Relaxed structures: TaNO

In TaNO, a fraction x of the Ta atoms was replaced by Nb. Every composition used one cell of 12 atoms with 4 of these sites, and the atoms and the lattice relaxed.

TaNO (I41md), relaxed in r2SCAN (VASP):
{"group": "I4_1md", "cell": {"a": 3.914, "c": 10.301}, "sites": [["N", "4a", 0, 0, 0.9377], ["O", "4a", 0, 0, 0.5207], ["Ta", "4a", 0, 0, 0.7491]]}

TaNO (I41md), relaxed in PBEsol (VASP):
{"group": "I4_1md", "cell": {"a": 3.911, "c": 10.23}, "sites": [["N", "4a", 0, 0, 0.9387], ["O", "4a", 0, 0, 0.5202], ["Ta", "4a", 0, 0, 0.7487]]}

TaNO (I41md), relaxed in OFR2 (VASP):
{"group": "I4_1md", "cell": {"a": 3.915, "c": 10.251}, "sites": [["N", "4a", 0, 0, 0.9386], ["O", "4a", 0, 0, 0.52], ["Ta", "4a", 0, 0, 0.7488]]}

Ta3NbN4O4 (C2), relaxed in PBEsol (VASP):
{"group": "C2", "cell": {"a": 5.531, "b": 10.221, "c": 5.531, "beta": 90.15}, "sites": [["N", "2a", 0, 0.1891, 0], ["N", "2b", 0, 0.6887, 0.5], ["N", "4c", 0.2484, 0.9386, 0.2497], ["Nb", "2a", 0, 0.0016, 0], ["O", "2a", 0, 0.7664, 0], ["O", "2b", 0, 0.2707, 0.5], ["O", "4c", 0.2496, 0.5206, 0.2501], ["Ta", "2b", 0, 0.4981, 0.5], ["Ta", "4c", 0.248, 0.7484, 0.2503]]}

Ta3NbN4O4 (C2), relaxed in OFR2 (VASP):
{"group": "C2", "cell": {"a": 5.536, "b": 10.253, "c": 5.535, "beta": 90.17}, "sites": [["N", "2a", 0, 0.1891, 0], ["N", "2b", 0, 0.6886, 0.5], ["N", "4c", 0.2484, 0.9384, 0.2498], ["Nb", "2a", 0, 0.0018, 0], ["O", "2a", 0, 0.7661, 0], ["O", "2b", 0, 0.2707, 0.5], ["O", "4c", 0.2494, 0.5207, 0.2502], ["Ta", "2b", 0, 0.4983, 0.5], ["Ta", "4c", 0.2479, 0.7486, 0.2504]]}

TaNb3N4O4 (C2), relaxed in r2SCAN (VASP):
{"group": "C2", "cell": {"a": 5.538, "b": 10.294, "c": 5.538, "beta": 90.19}, "sites": [["N", "2a", 0, 0.812, 0], ["N", "2b", 0, 0.3127, 0.5], ["N", "4c", 0.2479, 0.0619, 0.7494], ["Nb", "2a", 0, 0.9981, 0], ["Nb", "4c", 0.2472, 0.2487, 0.7494], ["O", "2a", 0, 0.232, 0], ["O", "2b", 0, 0.7274, 0.5], ["O", "4c", 0.2488, 0.4821, 0.7504], ["Ta", "2b", 0, 0.5024, 0.5]]}

TaNb3N4O4 (C2), relaxed in PBEsol (VASP):
{"group": "C2", "cell": {"a": 5.529, "b": 10.21, "c": 5.529, "beta": 90.16}, "sites": [["N", "2a", 0, 0.8108, 0], ["N", "2b", 0, 0.3116, 0.5], ["N", "4c", 0.248, 0.0609, 0.7498], ["Nb", "2a", 0, 0.9983, 0], ["Nb", "4c", 0.2474, 0.2491, 0.7495], ["O", "2a", 0, 0.233, 0], ["O", "2b", 0, 0.7283, 0.5], ["O", "4c", 0.2493, 0.4826, 0.7504], ["Ta", "2b", 0, 0.5027, 0.5]]}

TaNb3N4O4 (C2), relaxed in OFR2 (VASP):
{"group": "C2", "cell": {"a": 5.535, "b": 10.248, "c": 5.534, "beta": 90.18}, "sites": [["N", "2a", 0, 0.8109, 0], ["N", "2b", 0, 0.3119, 0.5], ["N", "4c", 0.2477, 0.061, 0.7496], ["Nb", "2a", 0, 0.998, 0], ["Nb", "4c", 0.2472, 0.2488, 0.7495], ["O", "2a", 0, 0.2332, 0], ["O", "2b", 0, 0.7282, 0.5], ["O", "4c", 0.249, 0.4828, 0.7506], ["Ta", "2b", 0, 0.5026, 0.5]]}

NbNO (started in I41md), relaxed in OFR2 (VASP):
{"group": "Fdd2", "cell": {"a": 5.532, "b": 5.533, "c": 10.251}, "sites": [["N", "8a", 0, 0, 0.0612], ["Nb", "8a", 0, 0, 0.2489], ["O", "8a", 0, 0, 0.4824]]}
